Tetragonal InGaAl2Sb4 from first principles

InGaAl2Sb4 was modelled from InGaAl2P4 (P-4m2; itself made from GaAlP2 by substitution) by replacing P by Sb.

How was it computed?
Structure relaxed by PBE in our DFT code. Also run on that structure: G0W0@PBE (VASP). Relaxed separately: the machine-learned potential PET-MAD-S 1.6.

Computing times, on virtual CPUs of a shared Intel Xeon (Granite Rapids) server
Method | k-points | One run
PBE (our DFT code) | 6×6×2 | 56 s on 1 CPU
r2SCAN (our DFT code) | 6×6×2 | 39 s on 1 CPU
HSEsol (VASP) | 3×3×1 | not given
G0W0@PBE (VASP) | 3×3×1 | not given
PET-MAD-S 1.6 | n/a | under 1 s on 1 CPU
One run is the wall time to compute the 8-atom cell from scratch, at fixed geometry with those k-points, plus any analysis of its bands, orbitals and charges, which differs between methods.

The G0W0@PBE gap is rough, as its k-mesh is coarse. The hardness isn't simulated, but is estimated as 0.151 times the shear modulus, by Teter's empirical rule. In tests on known covalent crystals, that was typically within 20% of the measured hardness, and at times 50% off. It leaves out the hardening of real samples by alloying, dopants and other defects.

Where are the atoms?
Tetragonal, P-4m2 (No. 115), with a = 4.471 Å, c = 12.632 Å
Al 2f (1/2, 1/2, 0.2578)
Sb 2g (0, 1/2, 0.1380), 2g (1/2, 0, 0.3788)
Ga 1d (0, 0, 1/2)
In 1a (0, 0, 0)

Al has 4 Sb at 2.70 to 2.71 Å; In has 4 Sb at 2.83 Å; Ga has 4 Sb at 2.71 Å.

What does the calculation predict?
Property | Method and value
Band gap (eV) | PBE gives 0.29, G0W0@PBE gives 0.84
Formation energy (eV/atom) | PBE gives −0.146, PET-MAD-S 1.6 gives −0.239
Volume per atom (Å³) | PBE gives 31.57, PET-MAD-S 1.6 gives 30.68
Bulk modulus (GPa) | PBE gives 45, PET-MAD-S 1.6 gives 48
Vickers hardness estimate (GPa) | PBE gives 4.0, PET-MAD-S 1.6 gives 3.7

The PBE gap is so narrow that the bands may be crossed or inverted.

What is known of its stability?
At 0 K, PBE finds no imaginary vibration at the zone centre.